Crystal record: B2Al3P4As (R3m)

This crystal was built from Ga2Al3P4As (R3m; itself made from AlP by substitution) by replacing Ga by B.

Method
The geometry is from r2SCAN (our DFT code, 500 eV cutoff) under symmetry constraints. Single-point runs followed with the hybrid B3LYP (our DFT code). Values from PBEsol (our DFT code) follow a separate relaxation.

Computing times, on virtual CPUs of a shared Intel Xeon (Granite Rapids) server
Method | k-points | One run
r2SCAN (our DFT code) | 7×7×7 | 1.7 min on 1 CPU
PBEsol (our DFT code) | 7×7×7 | 62 s on 1 CPU
LAK (VASP) | 7×7×7 | not given
B3LYP (our DFT code) | 4×4×4 | 4.8 min on 1 CPU
One run is the wall time to compute the 10-atom cell from scratch, at fixed geometry with those k-points, plus any analysis of its bands, orbitals and charges, which differs between methods.

The formation energy's elemental references include orthorhombic P. The hardness isn't simulated, but is estimated as 0.151 times the shear modulus, by Teter's empirical rule. In tests on known covalent crystals, that was typically within 20% of the measured hardness, and at times 50% off. It leaves out the hardening of real samples by alloying, dopants and other defects.

Structure
The crystal is trigonal (R3m). Its primitive cell in extended XYZ format, in Å:
10
Lattice="-3.6362 0 0 1.8181 -3.149 0 1.8181 1.0497 15.227" pbc="T T T"
Al 0 -2.099 15.046
Al -1.818 -1.05 3.086
Al 0 0 9.159
P -1.818 -1.05 0.742
P 0 0 6.788
P 1.818 -1.05 10.086
P 0 -2.099 12.677
B 0 -2.099 6.185
B 1.818 -1.05 12.06
As 0 -2.099 4.111

Stability
At 0 K, r2SCAN finds no imaginary vibration at the zone centre.

Properties
Property | r2SCAN | B3LYP | PBEsol
Band gap (eV) | 0.80 | 1.82 | 0.24
Formation energy (eV/atom) | −0.286 | n/a | −0.173
Volume per atom (Å³) | 17.44 | n/a | 17.22
Bulk modulus (GPa) | n/a | n/a | 98
Vickers hardness estimate (GPa) | n/a | n/a | 8.6

In r2SCAN the gap is indirect; the valence edge is mainly As p; the conduction edge is mainly Al p and P s.